Trigonal CsLi2RhCl6 from first principles

CsLi2RhCl6 was built from CsAg2RhCl6 (P-1) by replacing Ag by Li.

Structure relaxed by r2SCAN in our DFT code. Also run on that structure: the hybrid HSE06 (VASP). Relaxed separately: PBEsol (our DFT code) and the machine-learned potential MACE-MPA-0.

Computing times, on virtual CPUs of a shared AMD EPYC server
Method | k-points | One run
r2SCAN (our DFT code) | 5×5×5 | 60 s on 1 CPU
PBEsol (our DFT code) | 5×5×5 | 23 s on 1 CPU
revTPSS (VASP) | 5×5×5 | not given
HSE06 (VASP) | 3×3×3 | not given
DD-RSH-CAM (VASP) | 3×3×3 | not given
MACE-MPA-0 | n/a | under 1 s on 1 CPU
PBEsol+DMFT (w2dynamics) | 6×6×6 | not given
One run is the wall time to compute the 10-atom cell from scratch, at fixed geometry with those k-points, plus any analysis of its bands, orbitals and charges, which differs between methods. One run of DD-RSH-CAM (VASP) leaves out the run for its permittivity. DMFT's k-points and times are for primitive cells, which can have fewer atoms, and one run covers its bands and all the iterations of its loop.

The crystal is trigonal, R-3 (No. 148, hexagonal axes), with a = 6.248 Å, c = 24.434 Å. Its sites are Cl 18f (0.0255, 0.3553, 0.2218); Rh 3b (0, 0, 1/2); Li 6c (0, 0, 0.1689); Cs 3a (0, 0, 0). Rh has 6 Cl at 2.36 Å.

Property | r2SCAN | HSE06 | PBEsol | MACE-MPA-0
Band gap (eV) | 2.35 | 3.75 | 1.97 | n/a
Formation energy (eV/atom) | −1.657 | n/a | −1.476 | −1.512
Volume per atom (Å³) | 27.54 | n/a | 26.52 | 29.00
Mean static permittivity | 5.8 | n/a | 6.1 | n/a
Bulk modulus (GPa) | n/a | n/a | 17 | 17
Mean electronic permittivity | 2.86 | n/a | 3.12 | n/a
Shear modulus (GPa) | n/a | n/a | 8 | 9
Debye temperature from elasticity (K) | n/a | n/a | 191 | 194
Highest TO phonon at Γ (cm⁻¹) | 343 | n/a | 348 | 309

In r2SCAN the gap is nearly direct; the valence edge is mainly Rh d and Cl p; the conduction edge is mainly Rh d and Cl p. The hybrid DD-RSH-CAM in the program VASP disagrees on the band gap, giving 6.44 eV. Dynamical mean-field theory (PBEsol+DMFT in w2dynamics; U = 4.5 eV and J = 0.67 eV on Rh d; a static U of 4 eV on Cl p) describes the paramagnet at 600 K. Such results depend on U and J. The paramagnet is an insulator, but the Monte Carlo doesn't settle the size of its gap. It has no large unscreened d moment.

At 0 K, r2SCAN finds no imaginary vibration at the zone centre.